LuScIn4S8 (C2/m)

LuScIn4S8 was modelled from ScIn2S4 (Imma) by replacing 50% of the Sc by Lu in an ordered pattern.

The DFT code relaxed the cell in r2SCAN, with the DFT code's soft PAW datasets, plane waves to 500 eV, Gaussian smearing of 0.1 eV. A copy was also relaxed with the hybrid HSE06 and PBEsol.

Computing times, on virtual CPUs of a shared AMD EPYC server
Method | k-points | One run
r2SCAN | 5×5×5 | 2.5 min on 1 CPU
PBEsol | 5×5×5 | 92 s on 1 CPU
r2SCAN+SOC | 5×5×5 | 94 s on 4 CPUs
HISS | 5×5×5 | 51 s on 8 CPUs
HSE06 | 5×5×5 | 49 s on 8 CPUs
One run is the wall time to compute the 14-atom cell from scratch, at fixed geometry with those k-points, plus any analysis of its bands, orbitals and charges, which differs between methods.

The formation energy's elemental references include the S8 molecule. HSE06 tends to make a metal's bands too wide and its moments too large, so a GGA is often nearer to measurement. The density of states is a broadened average over interpolated bands, and can be 20% or more from the value at the Fermi level itself.

Formation energy (eV/atom): r2SCAN gives −1.219, HSE06 gives −1.111, PBEsol gives −1.024
Volume per atom (Å³): r2SCAN gives 23.92, HSE06 gives 23.99, PBEsol gives 23.41
Bulk modulus (GPa): PBEsol gives 61
Density of states within 0.4 eV of E_F (states/eV per atom): r2SCAN gives 0.38, HSE06 gives 0.33, PBEsol gives 0.38
Shear modulus (GPa): PBEsol gives 14
Debye temperature from elasticity (K): PBEsol gives 205

It has no band gap in r2SCAN, and the states at the Fermi level are mainly In s, S p and Sc d. It has none in HISS or HSE06 either.

At 0 K, r2SCAN finds no imaginary vibration at the zone centre.

The crystal is monoclinic (C2/m). Its primitive cell in fractional coordinates:
a, b, c = 7.805, 7.818, 7.805 Å; α, β, γ = 120.14°, 120.61°, 89.3°
S 0.7599 0.2372 0.5125
S 0.2401 0.7628 0.4875
S 0.2246 0.2372 0.9773
S 0.7754 0.7628 0.0227
S 0.7594 0.2424 0.9831
S 0.2406 0.7576 0.0169
S 0.7651 0.7824 0.5173
S 0.2349 0.2176 0.4827
Lu 0 0.5 0
Sc 0 0 0.5
In 0.5 0 0.5
In 0 0 0
In 0.3714 0.6192 0.7479
In 0.6286 0.3808 0.2521